Relaxed structures: WGeSi

The outermost plane of Ge on both faces of a (110) film of WGeSi was replaced by C, V or Sn. The film has 12 atoms in its cell. They relaxed, at the in-plane lattice that an earlier step gave it.

A (110) film of WGeSi, about 9 Å thick, with C for the outermost Ge, relaxed in PBE (GPAW):
12
Lattice="4.6472 0 0 -2.3236 4.0429 0 0 0 20.3847" pbc="T T F"
Si 0 1.383 6.523
C 2.324 3.592 6.908
W 0 3.867 6.91
Si 2.324 1.11 9.022
Ge 0 2.429 9.008
W 2.324 3.79 9.038
W 0 3.79 11.347
Si 0 1.11 11.363
Ge 2.324 2.429 11.377
C 0 3.592 13.477
W 2.324 3.867 13.475
Si 2.324 1.383 13.862

A (110) film of WGeSi, about 9 Å thick, with V for the outermost Ge, relaxed in PBE (GPAW):
12
Lattice="4.6472 0 0 -2.3236 4.0429 0 0 0 20.3847" pbc="T T F"
Si 0 1.326 6.391
W 2.324 0.089 6.834
V 2.324 2.745 6.801
Si 2.324 1.307 8.995
Ge 0 2.64 8.984
W 2.324 4.022 9.073
W 0 4.022 11.311
Si 0 1.307 11.39
Ge 2.324 2.64 11.4
W 0 0.089 13.551
V 0 2.745 13.583
Si 2.324 1.326 13.994
